Relaxed structures from a DFT study of Ta on In's site in InN (P63mc)

They can include metastable forms and reference structures, such as a clean host or a free molecule. Learned potentials proposed many of the starting structures, and made any amorphous part.

A periodic cell (In35N36Ta, charge +2), relaxed in r2SCAN:
72
Lattice="10.6423 0 0 5.3212 9.2165 0 0 0 11.4437" pbc="T T T"
In 10.654 8.199 0.005
N 10.641 2.048 1.957
N 7.1 2.051 2.15
N 8.871 5.118 2.148
N 12.418 5.115 2.148
N 7.096 8.194 2.149
N 3.547 2.049 2.151
N 5.323 5.12 2.158
N 10.646 8.193 2.165
N 14.196 8.193 2.15
In 1.804 1.007 2.845
In 10.643 4.13 2.849
In 5.323 1.022 2.857
In 8.837 1.005 2.851
In 3.553 4.099 2.861
In 7.093 4.1 2.86
In 5.324 7.163 2.86
In 8.874 7.17 2.858
In 12.415 7.167 2.858
N 1.769 1.033 4.997
N 5.328 1.032 5.023
N 8.885 1.032 5.001
N 3.553 4.098 5.026
N 7.106 4.098 5.026
N 10.65 4.086 5
N 5.33 7.175 5.025
N 8.874 7.17 5.024
N 12.428 7.169 5.024
In 3.552 2.052 5.707
In 7.104 2.053 5.71
In 10.649 2.05 5.712
In 5.33 5.124 5.705
In 8.878 5.123 5.709
In 12.423 5.122 5.709
In 7.103 8.198 5.709
In 10.652 8.197 5.703
In 14.199 8.195 5.709
N 3.541 2.039 7.892
N 7.104 2.04 7.896
N 10.642 2.041 7.888
N 5.324 5.115 7.875
N 8.88 5.112 7.896
N 12.409 5.112 7.894
N 7.098 8.197 7.894
N 10.646 8.189 7.873
N 14.191 8.194 7.894
In 1.774 1.022 8.542
In 8.871 1.018 8.542
In 10.645 4.086 8.54
In 5.322 1.013 8.555
In 3.555 4.096 8.557
In 7.092 4.096 8.558
In 5.324 7.157 8.558
In 8.879 7.169 8.553
In 12.41 7.167 8.556
N 5.329 1.025 10.735
N 3.557 4.1 10.728
N 7.108 4.101 10.729
N 5.333 7.174 10.73
N 8.885 7.177 10.731
N 12.423 7.172 10.737
N 1.643 1.118 10.803
N 9.014 1.11 10.806
N 10.657 3.927 10.803
Ta 10.651 2.046 11.432
In 3.58 2.079 11.442
In 7.078 2.079 11.441
In 5.332 5.125 11.436
In 8.846 5.139 11.441
In 12.458 5.13 11.44
In 7.099 8.16 11.441
In 14.209 8.162 11.441

A periodic cell (In69N70Ta, charge +2), relaxed in r2SCAN:
140
Lattice="10.6423 6.1444 -5.7219 3.5474 12.2887 5.7219 12.4161 -3.0722 5.7219" pbc="T T T"
N 10.643 8.194 -3.78
N 8.878 5.13 -3.579
N 12.412 5.127 -3.578
In 7.095 4.096 -2.88
In 10.644 4.088 -2.87
In 8.846 7.156 -2.878
In 12.441 7.155 -2.882
N 1.62 1.112 -0.653
N 7.098 4.098 -0.714
N 10.646 4.096 -0.705
N 14.198 4.099 -0.704
N 17.765 4.096 -0.708
N 8.885 7.177 -0.731
N 12.404 7.177 -0.734
N 15.962 7.168 -0.712
N 10.646 10.224 -0.732
N 14.193 10.24 -0.71
N 12.417 13.309 -0.711
In 10.637 2.048 -0.014
In 14.189 2.05 -0.016
In 3.562 2.069 -0.013
In 7.084 2.05 -0.024
In 5.328 5.123 -0.021
In 8.872 5.122 -0.02
In 12.419 5.124 -0.021
In 15.973 5.123 -0.018
In 19.497 5.144 -0.011
In 7.098 8.194 -0.02
In 10.645 8.194 0.003
In 14.189 8.195 -0.018
In 17.728 8.198 -0.017
In 8.874 11.265 -0.021
In 12.419 11.262 -0.016
In 15.968 11.267 -0.014
In 14.191 14.325 -0.017
N 3.537 2.05 2.141
N 7.087 2.05 2.146
N 1.771 5.109 2.141
N 5.318 5.118 2.146
N 8.869 5.123 2.148
N 12.416 5.128 2.147
N 19.523 5.123 2.145
N 7.097 8.191 2.148
N 21.288 8.184 2.145
N 8.876 11.261 2.148
N 5.321 -1.023 2.157
N 10.646 2.047 2.172
N 14.183 2.046 2.17
N 17.742 2.05 2.151
N 15.967 5.12 2.152
N 10.642 8.192 2.162
N 14.187 8.191 2.151
N 17.737 8.189 2.153
N 12.414 11.264 2.151
N 15.963 11.265 2.159
N 19.512 11.26 2.155
N 10.645 14.341 2.153
N 14.188 14.34 2.153
N 17.734 14.341 2.154
In 5.323 1.023 2.843
In 8.858 1.031 2.834
In 12.415 1.021 2.806
In 15.97 1.028 2.833
In 7.095 4.099 2.84
In 10.644 4.106 2.837
In 14.187 4.105 2.834
In 17.735 4.096 2.842
In 5.324 7.167 2.84
In 15.96 7.17 2.846
In 23.059 7.196 2.842
In 7.104 10.237 2.835
In 14.188 10.239 2.844
In 17.736 10.239 2.845
In 21.284 10.245 2.848
In 8.876 13.307 2.834
In 12.417 13.31 2.846
In 15.962 13.313 2.845
In 19.505 13.309 2.846
In 17.742 16.382 2.847
In 3.555 4.1 2.85
In 8.867 7.168 2.851
In 12.418 7.172 2.853
In 19.503 7.174 2.853
In 10.646 10.24 2.853
N 8.872 1.023 5.006
N 15.959 1.02 5.003
N 7.098 4.095 5.01
N 10.655 4.075 5.01
N 14.174 4.071 5.008
N 17.741 4.095 5.008
N 5.323 7.17 5.01
N 8.867 7.166 5.019
N 12.416 7.163 5.024
N 15.96 7.159 5.021
N 19.514 7.17 5.017
N 3.549 10.241 5.004
N 10.64 10.24 5.024
N 14.187 10.237 5.021
N 17.74 10.235 5.022
N 21.293 10.245 5.018
N 7.084 10.26 5.01
N 8.841 13.309 5.008
N 12.408 13.312 5.022
N 15.961 13.316 5.022
N 19.513 13.312 5.023
N 23.074 13.335 5.014
N 10.796 -1.96 5.07
N 12.415 0.844 5.068
Ta 12.417 -1.026 5.697
In 14.215 2.049 5.709
In 10.614 2.054 5.711
In 8.869 5.117 5.706
In 12.414 5.12 5.711
In 15.96 5.108 5.698
In 7.092 8.194 5.705
In 10.639 8.19 5.711
In 14.189 8.19 5.708
In 17.734 8.187 5.707
In 5.311 11.235 5.71
In 8.869 11.262 5.71
In 12.415 11.263 5.708
In 15.963 11.264 5.685
In 19.512 11.262 5.706
In 23.067 11.27 5.704
In 21.285 14.336 5.705
In 24.847 14.311 5.709
N 12.417 5.118 7.88
N 15.961 5.111 7.868
N 10.638 8.189 7.882
N 14.19 8.198 7.895
N 17.737 8.196 7.893
N 12.422 11.262 7.896
N 15.963 11.265 7.875
N 19.505 11.26 7.892
In 14.194 10.242 8.529
In 17.733 10.241 8.527
In 14.19 4.096 8.566
In 12.41 7.167 8.563
In 15.964 7.154 8.554
In 10.639 10.235 8.562

A periodic cell (In35N36Ta, charge +2), relaxed in HSE06:
72
Lattice="10.6423 0 0 5.3212 9.2165 0 0 0 11.4437" pbc="T T T"
In 8.848 5.13 -0.001
In 10.652 8.197 0.005
N 10.645 2.047 1.938
N 8.871 5.117 2.15
N 7.096 8.192 2.148
N 14.197 8.192 2.149
N 3.548 2.048 2.151
N 7.1 2.05 2.15
N 5.324 5.119 2.154
N 12.419 5.115 2.151
N 10.646 8.191 2.166
In 1.805 1.006 2.842
In 8.84 1.005 2.844
In 10.644 4.128 2.843
In 5.324 1.02 2.86
In 3.555 4.098 2.863
In 7.092 4.098 2.863
In 5.324 7.161 2.861
In 8.874 7.17 2.861
In 12.417 7.168 2.859
N 1.772 1.031 4.994
N 5.329 1.03 5.025
N 8.884 1.031 4.995
N 3.553 4.098 5.026
N 7.107 4.099 5.027
N 10.65 4.09 4.996
N 5.331 7.175 5.024
N 8.875 7.17 5.026
N 12.427 7.17 5.024
In 3.554 2.053 5.708
In 7.103 2.054 5.71
In 10.65 2.051 5.698
In 5.329 5.124 5.707
In 8.877 5.123 5.711
In 12.425 5.123 5.71
In 7.102 8.196 5.709
In 10.652 8.197 5.708
In 14.2 8.195 5.708
N 3.54 2.039 7.894
N 7.105 2.04 7.895
N 10.644 2.043 7.876
N 5.324 5.117 7.877
N 8.882 5.113 7.898
N 12.409 5.112 7.895
N 7.099 8.201 7.895
N 10.645 8.19 7.88
N 14.192 8.198 7.893
In 1.77 1.025 8.541
In 8.875 1.023 8.537
In 10.646 4.084 8.539
In 5.323 1.016 8.559
In 3.554 4.096 8.558
In 7.093 4.096 8.559
In 5.324 7.161 8.557
In 8.877 7.169 8.559
In 12.413 7.169 8.558
N 5.329 1.028 10.742
N 3.555 4.098 10.731
N 7.107 4.099 10.732
N 5.332 7.176 10.732
N 8.881 7.171 10.739
N 12.424 7.169 10.74
N 1.624 1.128 10.808
N 9.022 1.111 10.804
N 10.659 3.917 10.805
In 3.573 2.076 11.442
In 7.085 2.076 11.442
Ta 10.639 2.05 11.425
In 5.33 5.124 11.432
In 12.456 5.128 11.443
In 7.096 8.167 11.44
In 14.208 8.165 11.441

A periodic cell (In35N36Ta, charge +1, net moment 1 μB), relaxed in HSE06:
72
Lattice="10.6423 0 0 5.3212 9.2165 0 0 0 11.4437" pbc="T T T"
In 3.579 2.079 0
In 7.077 2.078 -0.001
In 10.65 8.197 0.007
In 14.208 8.161 0
N 10.643 2.047 1.946
N 8.872 5.118 2.148
N 12.42 5.117 2.149
N 7.097 8.191 2.148
N 3.549 2.051 2.151
N 7.1 2.051 2.151
N 5.324 5.12 2.159
N 10.647 8.194 2.167
N 14.196 8.192 2.151
In 1.809 1.004 2.839
In 8.836 1.004 2.846
In 10.644 4.132 2.843
In 5.324 1.022 2.86
In 3.555 4.099 2.863
In 7.094 4.1 2.862
In 5.325 7.162 2.861
In 8.876 7.169 2.86
In 12.416 7.168 2.86
N 1.769 1.031 4.991
N 5.328 1.031 5.025
N 8.884 1.03 4.997
N 3.551 4.098 5.027
N 7.105 4.097 5.027
N 10.648 4.085 4.994
N 5.328 7.174 5.026
N 8.873 7.169 5.025
N 12.427 7.168 5.024
In 10.649 2.049 5.704
In 3.551 2.051 5.706
In 7.104 2.052 5.71
In 5.329 5.123 5.707
In 8.877 5.122 5.709
In 12.421 5.121 5.709
In 7.102 8.196 5.708
In 10.651 8.196 5.705
In 14.198 8.195 5.71
N 3.542 2.041 7.892
N 7.106 2.042 7.896
N 10.645 2.045 7.881
N 5.324 5.118 7.877
N 8.882 5.114 7.895
N 12.41 5.114 7.894
N 7.099 8.201 7.895
N 10.647 8.191 7.875
N 14.192 8.2 7.896
In 1.773 1.025 8.538
In 8.875 1.024 8.539
In 10.646 4.087 8.538
In 5.323 1.015 8.556
In 3.554 4.097 8.558
In 7.094 4.098 8.558
In 5.324 7.161 8.558
In 8.879 7.17 8.556
In 12.412 7.169 8.558
N 5.328 1.025 10.738
N 3.553 4.099 10.73
N 7.105 4.099 10.731
N 5.329 7.173 10.731
N 8.881 7.174 10.734
N 12.421 7.171 10.739
N 1.638 1.119 10.802
N 9.021 1.113 10.806
N 10.655 3.916 10.805
Ta 10.654 2.043 11.43
In 5.329 5.124 11.436
In 8.842 5.135 11.442
In 12.457 5.129 11.442
In 7.095 8.158 11.442

A periodic cell (In35N36Ta, charge +2), relaxed in DD-RSH-CAM:
72
Lattice="10.6423 0 0 5.3212 9.2165 0 0 0 11.4437" pbc="T T T"
In 8.849 5.129 -0.001
In 10.652 8.197 0.005
N 10.645 2.047 1.935
N 7.096 8.191 2.148
N 14.196 8.191 2.15
N 3.548 2.048 2.151
N 7.099 2.05 2.151
N 5.324 5.119 2.155
N 8.87 5.118 2.151
N 12.42 5.115 2.151
N 10.646 8.191 2.166
In 1.804 1.006 2.839
In 8.841 1.005 2.841
In 10.644 4.127 2.841
In 5.324 1.021 2.86
In 3.555 4.098 2.862
In 7.092 4.098 2.863
In 5.324 7.161 2.86
In 8.874 7.17 2.861
In 12.417 7.168 2.859
N 1.773 1.032 4.994
N 5.329 1.03 5.026
N 8.884 1.031 4.995
N 3.553 4.098 5.027
N 7.107 4.099 5.027
N 10.65 4.09 4.995
N 5.331 7.175 5.025
N 8.875 7.171 5.027
N 12.428 7.17 5.025
In 3.554 2.053 5.708
In 7.104 2.054 5.71
In 10.65 2.051 5.697
In 5.329 5.124 5.707
In 8.877 5.123 5.711
In 12.424 5.123 5.709
In 7.102 8.196 5.708
In 10.652 8.197 5.709
In 14.2 8.195 5.707
N 3.54 2.038 7.894
N 7.105 2.04 7.896
N 10.644 2.043 7.875
N 5.324 5.117 7.878
N 8.882 5.112 7.898
N 12.408 5.112 7.895
N 7.099 8.201 7.895
N 10.645 8.19 7.881
N 14.192 8.198 7.893
In 1.769 1.026 8.541
In 8.876 1.023 8.538
In 10.646 4.083 8.54
In 5.323 1.016 8.559
In 3.553 4.095 8.558
In 7.093 4.096 8.559
In 5.324 7.162 8.558
In 8.877 7.169 8.559
In 12.413 7.169 8.559
N 5.329 1.028 10.742
N 3.555 4.098 10.732
N 7.107 4.099 10.733
N 5.332 7.175 10.732
N 8.881 7.171 10.74
N 12.424 7.17 10.741
N 1.62 1.13 10.809
N 9.026 1.114 10.805
N 10.66 3.913 10.806
In 3.571 2.076 11.442
In 7.086 2.076 11.442
Ta 10.639 2.051 11.425
In 5.331 5.125 11.432
In 12.456 5.126 11.442
In 7.095 8.168 11.44
In 14.209 8.166 11.441

A periodic cell (In35N36Ta, charge +1, net moment 1 μB), relaxed in DD-RSH-CAM:
72
Lattice="10.6423 0 0 5.3212 9.2165 0 0 0 11.4437" pbc="T T T"
In 3.578 2.079 0
In 7.079 2.078 -0.001
In 10.65 8.197 0.007
In 14.209 8.162 0
N 10.643 2.047 1.944
N 8.871 5.118 2.148
N 12.42 5.117 2.15
N 7.097 8.191 2.149
N 3.55 2.051 2.152
N 7.099 2.052 2.151
N 5.324 5.12 2.159
N 10.647 8.193 2.167
N 14.196 8.191 2.151
In 1.808 1.004 2.837
In 8.837 1.004 2.844
In 10.644 4.132 2.841
In 5.324 1.022 2.86
In 3.554 4.099 2.863
In 7.094 4.1 2.862
In 5.325 7.162 2.861
In 8.876 7.169 2.86
In 12.416 7.168 2.859
N 1.769 1.031 4.99
N 5.328 1.031 5.026
N 8.884 1.031 4.996
N 3.551 4.098 5.028
N 7.105 4.098 5.028
N 10.648 4.086 4.994
N 5.329 7.174 5.026
N 8.874 7.17 5.026
N 12.427 7.169 5.025
In 10.649 2.05 5.703
In 3.551 2.051 5.706
In 7.104 2.052 5.71
In 5.329 5.123 5.707
In 8.878 5.122 5.708
In 12.421 5.121 5.709
In 7.102 8.197 5.708
In 10.651 8.196 5.705
In 14.198 8.195 5.71
N 3.542 2.041 7.892
N 7.106 2.041 7.897
N 10.645 2.045 7.88
N 5.324 5.118 7.878
N 8.882 5.114 7.895
N 12.409 5.114 7.895
N 7.099 8.201 7.895
N 10.647 8.191 7.876
N 14.192 8.2 7.896
In 1.772 1.026 8.538
In 8.876 1.024 8.539
In 10.646 4.086 8.538
In 5.323 1.015 8.556
In 3.554 4.097 8.558
In 7.094 4.098 8.559
In 5.324 7.161 8.559
In 8.879 7.17 8.556
In 12.412 7.169 8.558
N 5.328 1.025 10.738
N 3.554 4.099 10.73
N 7.105 4.1 10.731
N 5.329 7.173 10.731
N 8.88 7.174 10.735
N 12.421 7.172 10.74
N 1.635 1.12 10.803
N 9.025 1.115 10.807
N 10.655 3.913 10.805
Ta 10.655 2.043 11.431
In 5.329 5.124 11.436
In 8.843 5.134 11.442
In 12.456 5.127 11.442
In 7.094 8.159 11.442
